Relaxed structures: YSc3In2N6

One point defect at a time was put into YSc3In2N6: N vacancy (next to 1 In and 5 Sc); N vacancy (next to 2 In, 3 Sc and 1 Y). The perfect cell has 24 atoms. Its lattice was held, and the atoms relaxed.

YSc3In2N6 (Amm2), relaxed in PBEsol (VASP):
{"group": "Amm2", "cell": {"a": 4.617, "b": 4.616, "c": 13.785}, "sites": [["In", "2a", 0, 0, 0.669], ["In", "2b", 0.5, 0, 0.4981], ["N", "2a", 0, 0, 0.1724], ["N", "2a", 0, 0, 0.4942], ["N", "2a", 0, 0, 0.8341], ["N", "2b", 0.5, 0, 0.0018], ["N", "2b", 0.5, 0, 0.3266], ["N", "2b", 0.5, 0, 0.6701], ["Sc", "2a", 0, 0, 0.3318], ["Sc", "2b", 0.5, 0, 0.1694], ["Sc", "2b", 0.5, 0, 0.8304], ["Y", "2a", 0, 0, 0.0019]]}

A neutral N vacancy (next to 1 In and 5 Sc) in YSc3In2N6 (Amm2), 24-atom cell, spin-polarized, relaxed in r2SCAN (VASP):
23
Lattice="-4.6459 4.6466 0 4.6459 4.6466 0 0 -2.3233 -6.9327" pbc="T T T"
N 0.038 -0.001 -6.881
N -0.038 4.646 -6.881
In 2.323 4.644 -6.549
Sc 0.119 0.001 -4.619
Sc 2.323 2.203 -4.558
N 0.005 2.324 -4.643
Sc -2.323 2.443 -4.6
Sc -0.119 4.648 -4.619
N -0.005 6.97 -4.643
N -2.323 4.647 -4.543
N -0.033 -0.001 -2.417
N -2.323 2.297 -2.448
In -0.02 2.323 -2.355
N 2.323 2.354 -2.411
N 0.033 4.646 -2.417
In 0.02 6.969 -2.355
Sc -2.323 4.589 -2.296
Sc 2.323 4.704 -2.218
In 2.323 2.323 -0.075
N 2.323 4.647 -0.089
N -2.323 4.65 -0.093
Y -4.639 4.645 -0.01
Y -0.007 4.645 -0.01

A neutral N vacancy (next to 1 In and 5 Sc) in YSc3In2N6 (Amm2), 24-atom cell, spin-polarized, relaxed in PBEsol (VASP):
23
Lattice="-4.6168 4.6165 0 4.6168 4.6165 0 0 -2.3082 -6.8924" pbc="T T T"
N 0.036 -0.001 -6.82
N -0.036 4.616 -6.82
In 2.308 4.612 -6.487
Sc 0.121 0.002 -4.596
N 0.006 2.306 -4.623
Sc -2.308 2.429 -4.579
Sc -0.121 4.618 -4.596
N -0.006 6.923 -4.623
Sc 2.308 2.187 -4.532
N -2.308 4.617 -4.509
N -0.034 -0.001 -2.401
N -2.308 2.28 -2.449
N 2.308 2.344 -2.406
N 0.034 4.615 -2.401
In -0.022 2.307 -2.34
Sc -2.308 4.556 -2.286
In 0.022 6.924 -2.34
Sc 2.308 4.675 -2.21
In 2.308 2.31 -0.073
N -2.308 4.615 -0.098
N 2.308 4.623 -0.094
Y -4.61 4.616 -0.015
Y -0.007 4.616 -0.015

A neutral N vacancy (next to 2 In, 3 Sc and 1 Y) in YSc3In2N6 (Amm2), 24-atom cell, relaxed in r2SCAN (VASP):
23
Lattice="-4.6459 4.6466 0 4.6459 4.6466 0 0 -2.3233 -6.9327" pbc="T T T"
In -2.317 0.001 -6.92
In 2.317 0.001 -6.92
N 0 -0.008 -6.795
N 0 4.656 -6.769
N 0 2.313 -4.672
Sc 0 4.644 -4.683
Sc 0 0.004 -4.614
Sc -2.326 2.324 -4.555
Sc 2.326 2.324 -4.555
N 0 6.976 -4.645
N -2.306 4.647 -4.509
N 2.306 4.647 -4.509
N 0 -0.002 -2.378
In 0 2.52 -2.374
In 0 6.77 -2.378
N -2.321 2.324 -2.349
N 2.321 2.324 -2.349
Sc -2.477 4.646 -2.338
Sc 2.477 4.646 -2.338
N -2.317 4.647 -0.073
N 2.317 4.647 -0.073
Y 0 0.009 -0.001
Y 0 4.64 -0.003

A neutral N vacancy (next to 2 In, 3 Sc and 1 Y) in YSc3In2N6 (Amm2), 24-atom cell, relaxed in PBEsol (VASP):
23
Lattice="-4.6168 4.6165 0 4.6168 4.6165 0 0 -2.3082 -6.8924" pbc="T T T"
In -2.303 0.001 -6.877
In 2.303 0.001 -6.877
N 0 -0.008 -6.748
N 0 4.625 -6.724
N 0 2.299 -4.653
Sc 0 4.614 -4.657
Sc 0 0.005 -4.588
N 0 6.928 -4.625
Sc -2.312 2.309 -4.524
Sc 2.312 2.309 -4.524
N -2.292 4.617 -4.475
N 2.292 4.617 -4.475
N 0 -0.006 -2.363
In 0 2.517 -2.36
In 0 6.718 -2.363
N -2.306 2.307 -2.342
N 2.306 2.307 -2.342
Sc -2.466 4.616 -2.324
Sc 2.466 4.616 -2.324
N -2.303 4.617 -0.083
N 2.303 4.617 -0.083
Y 0 0.009 -0.001
Y 0 4.61 -0.001
